Relaxed structures: WMo2Ru3

One point defect at a time was put into WMo2Ru3: Mo vacancy; Mo-on-W antisite. The perfect cell has 54 atoms. Its lattice was held, and the atoms relaxed.

A neutral Mo vacancy in WMo2Ru3 (P-6m2), 54-atom cell, relaxed in r2SCAN:
{"group": "P3m1", "cell": {"a": 8.272, "c": 13.297}, "sites": [["Mo", "1a", 0, 0, 0.6732], ["Mo", "1b", "1/3", "2/3", 0.3336], ["Mo", "1b", "1/3", "2/3", 0.6689], ["Mo", "1c", "2/3", "1/3", 0.3341], ["Mo", "1c", "2/3", "1/3", 0.6667], ["Mo", "6e", 0.3289, 0.004, 0.3334], ["Mo", "6e", 0.3331, 0.0005, 0.6631], ["Ru", "3d", 0.2164, 0.1082, 0.1696], ["Ru", "3d", 0.2181, 0.1091, 0.4983], ["Ru", "3d", 0.2218, 0.4437, 0.8325], ["Ru", "3d", 0.223, 0.446, 0.5], ["Ru", "3d", 0.2232, 0.4464, 0.1673], ["Ru", "3d", 0.2245, 0.1122, 0.8325], ["Ru", "3d", 0.5551, 0.1103, 0.8324], ["Ru", "3d", 0.5552, 0.1105, 0.1696], ["Ru", "3d", 0.5553, 0.1106, 0.4986], ["W", "1a", 0, 0, 0.9929], ["W", "1b", "1/3", "2/3", 0.9974], ["W", "1c", "2/3", "1/3", 0.9994], ["W", "6e", 0.3334, 0.0004, 0.003]]}

A neutral Mo vacancy in WMo2Ru3 (P-6m2), 54-atom cell, relaxed in PBEsol:
{"group": "P3m1", "cell": {"a": 8.235, "c": 13.224}, "sites": [["Mo", "1a", 0, 0, 0.6705], ["Mo", "1b", "1/3", "2/3", 0.3337], ["Mo", "1b", "1/3", "2/3", 0.668], ["Mo", "1c", "2/3", "1/3", 0.3341], ["Mo", "1c", "2/3", "1/3", 0.666], ["Mo", "6e", 0.3287, 0.0035, 0.3336], ["Mo", "6e", 0.333, 0.0005, 0.6638], ["Ru", "3d", 0.2178, 0.1089, 0.1692], ["Ru", "3d", 0.219, 0.1095, 0.4987], ["Ru", "3d", 0.222, 0.444, 0.8323], ["Ru", "3d", 0.2228, 0.4456, 0.5], ["Ru", "3d", 0.223, 0.4459, 0.1677], ["Ru", "3d", 0.2235, 0.1117, 0.8322], ["Ru", "3d", 0.5553, 0.1105, 0.1694], ["Ru", "3d", 0.5553, 0.1105, 0.8322], ["Ru", "3d", 0.5553, 0.1107, 0.4988], ["W", "1a", 0, 0, 0.9956], ["W", "1b", "1/3", "2/3", 0.9982], ["W", "1c", "2/3", "1/3", 0.0001], ["W", "6e", 0.3333, 0.0004, 0.0024]]}

A neutral Mo-on-W antisite in WMo2Ru3 (P-6m2), 54-atom cell, relaxed in r2SCAN:
{"group": "P-6m2", "cell": {"a": 8.272, "c": 13.297}, "sites": [["Mo", "1a", 0, 0, 0], ["Mo", "2g", 0, 0, 0.3336], ["Mo", "2h", "1/3", "2/3", 0.3337], ["Mo", "2i", "2/3", "1/3", 0.3336], ["Mo", "12o", 0, 0.3333, 0.3336], ["Ru", "3k", 0.2222, 0.1111, 0.5], ["Ru", "3k", 0.2222, 0.4445, 0.5], ["Ru", "3k", 0.5555, 0.111, 0.5], ["Ru", "6n", 0.2221, 0.4442, 0.1674], ["Ru", "6n", 0.2222, 0.1111, 0.1676], ["Ru", "6n", 0.5555, 0.1111, 0.1677], ["W", "1c", "1/3", "2/3", 0], ["W", "1e", "2/3", "1/3", 0], ["W", "6l", 0.3333, 0.0002, 0]]}

A neutral Mo-on-W antisite in WMo2Ru3 (P-6m2), 54-atom cell, relaxed in PBEsol:
{"group": "P-6m2", "cell": {"a": 8.235, "c": 13.224}, "sites": [["Mo", "1a", 0, 0, 0], ["Mo", "2g", 0, 0, 0.3337], ["Mo", "2h", "1/3", "2/3", 0.3338], ["Mo", "2i", "2/3", "1/3", 0.3337], ["Mo", "12o", 0, 0.3333, 0.3337], ["Ru", "3k", 0.2222, 0.4445, 0.5], ["Ru", "3k", 0.2222, 0.1111, 0.5], ["Ru", "3k", 0.5555, 0.111, 0.5], ["Ru", "6n", 0.2221, 0.4443, 0.1676], ["Ru", "6n", 0.2222, 0.1111, 0.1677], ["Ru", "6n", 0.5556, 0.1111, 0.1678], ["W", "1c", "1/3", "2/3", 0], ["W", "1e", "2/3", "1/3", 0], ["W", "6l", 0.3332, 0.0002, 0]]}
